Crystal record: CoNiSn2 (P-3m1)

CoNiSn2 was modelled from CoCuSn2 (P-3m1; itself made from SnCu by substitution) by replacing Cu by Ni.

Structure relaxed by PBEsol in the program VASP. Relaxed separately: the machine-learned potential MACE-MPA-0.

Computing times, on virtual CPUs of a shared server
Method | k-points | One run
PBEsol (VASP) | 11×11×7 | 1.8 min on 1 CPU
r2SCAN (VASP) | 11×11×7 | 4.1 min on 2 CPUs
MACE-MPA-0 | n/a | under 1 s on 1 CPU
One run is the wall time to compute the 4-atom cell from scratch, at fixed geometry with those k-points, plus any analysis of its bands, orbitals and charges, which differs between methods.

The density of states is a broadened average over interpolated bands, and can be 20% or more from the value at the Fermi level itself. The properties listed below are for a state with no moment on Co or Ni. The Fermi velocity is from interpolated bands, which at times puts it 10 to 20% too low.

{"space_group": "P-3m1 (No. 164)", "abc_angstrom": [3.879, 3.879, 5.095], "angles": [90, 90, 120], "sites": [["Co", "1a", 0, 0, 0], ["Ni", "1b", 0, 0, 0.5], ["Sn", "2d", 0.3333, 0.6667, 0.2452]]}

Property | PBEsol | MACE-MPA-0
Formation energy (eV/atom) | −0.197 | −0.105
Volume per atom (Å³) | 16.60 | 17.38
Bulk modulus (GPa) | n/a | 113
Density of states at E_F (states/eV per atom) | 0.61 | n/a
Shear modulus (GPa) | n/a | 40
Debye temperature from elasticity (K) | n/a | 282
Highest phonon at Γ (cm⁻¹) | n/a | 207
Mean Fermi velocity (10⁵ m/s) | 5.6 | n/a

It has no band gap in PBEsol, and the states at the Fermi level are mainly Co d and Ni d. Local-orbital PBE in the program CP2K disagrees on the formation energy, giving 0.019 eV/atom.

At 0 K, local-orbital PBE in the program CP2K finds no imaginary vibration at the zone centre.